Relaxed structures: Cr3Ir

A uniaxial stress strained Cr3Ir along [110]. Positive strain is tensile. The atoms and the rest of the lattice relaxed, so that the only stress is the imposed one.

Cr3Ir (Pm-3n), -1.6% uniaxial strain along [110], relaxed in r2SCAN (VASP):
{"group": "Cccm", "cell": {"a": 6.408, "b": 6.564, "c": 4.62}, "sites": [["Cr", "4b", 0, 0.5, 0.25], ["Cr", "8l", 0.1266, 0.1243, 0.5], ["Ir", "4e", 0.25, 0.25, 0]]}

Cr3Ir (Pm-3n), -1.6% uniaxial strain along [110], relaxed in PBEsol (VASP):
{"group": "Cccm", "cell": {"a": 6.389, "b": 6.545, "c": 4.605}, "sites": [["Cr", "4b", 0, 0.5, 0.25], ["Cr", "8l", 0.1266, 0.1241, 0.5], ["Ir", "4e", 0.25, 0.25, 0]]}

Cr3Ir (Pm-3n), -0.8% uniaxial strain along [110], relaxed in r2SCAN (VASP):
{"group": "Cccm", "cell": {"a": 6.461, "b": 6.538, "c": 4.613}, "sites": [["Cr", "4b", 0, 0.5, 0.25], ["Cr", "8l", 0.1259, 0.1247, 0.5], ["Ir", "4e", 0.25, 0.25, 0]]}

Cr3Ir (Pm-3n), -0.8% uniaxial strain along [110], relaxed in PBEsol (VASP):
{"group": "Cccm", "cell": {"a": 6.441, "b": 6.518, "c": 4.598}, "sites": [["Cr", "4b", 0, 0.5, 0.25], ["Cr", "8l", 0.1258, 0.1246, 0.5], ["Ir", "4e", 0.25, 0.25, 0]]}

Cr3Ir (Pm-3n), +0.8% uniaxial strain along [110], relaxed in r2SCAN (VASP):
{"group": "Cccm", "cell": {"a": 6.489, "b": 6.565, "c": 4.597}, "sites": [["Cr", "4b", 0, 0.5, 0.25], ["Cr", "8l", 0.1252, 0.124, 0.5], ["Ir", "4e", 0.25, 0.25, 0]]}

Cr3Ir (Pm-3n), +0.8% uniaxial strain along [110], relaxed in PBEsol (VASP):
{"group": "Cccm", "cell": {"a": 6.468, "b": 6.545, "c": 4.583}, "sites": [["Cr", "4b", 0, 0.5, 0.25], ["Cr", "8l", 0.1253, 0.1241, 0.5], ["Ir", "4e", 0.25, 0.25, 0]]}

Cr3Ir (Pm-3n), +1.6% uniaxial strain along [110], relaxed in r2SCAN (VASP):
{"group": "Cccm", "cell": {"a": 6.466, "b": 6.617, "c": 4.587}, "sites": [["Cr", "4b", 0, 0.5, 0.25], ["Cr", "8l", 0.1251, 0.1226, 0.5], ["Ir", "4e", 0.25, 0.25, 0]]}

Cr3Ir (Pm-3n), +1.6% uniaxial strain along [110], relaxed in PBEsol (VASP):
{"group": "Cccm", "cell": {"a": 6.444, "b": 6.596, "c": 4.575}, "sites": [["Cr", "4b", 0, 0.5, 0.25], ["Cr", "8l", 0.1257, 0.1231, 0.5], ["Ir", "4e", 0.25, 0.25, 0]]}

Cr3Ir (Pm-3n), +1.6% uniaxial strain along [110], other dimensions held, relaxed in r2SCAN (VASP):
{"group": "Cccm", "cell": {"a": 6.513, "b": 6.617, "c": 4.605}, "sites": [["Cr", "4b", 0, 0.5, 0.25], ["Cr", "8l", 0.1247, 0.1231, 0.5], ["Ir", "4e", 0.25, 0.25, 0]]}

Cr3Ir (Pm-3n), +1.6% uniaxial strain along [110], other dimensions held, relaxed in PBEsol (VASP):
{"group": "Cccm", "cell": {"a": 6.493, "b": 6.596, "c": 4.591}, "sites": [["Cr", "4b", 0, 0.5, 0.25], ["Cr", "8l", 0.1252, 0.1235, 0.5], ["Ir", "4e", 0.25, 0.25, 0]]}
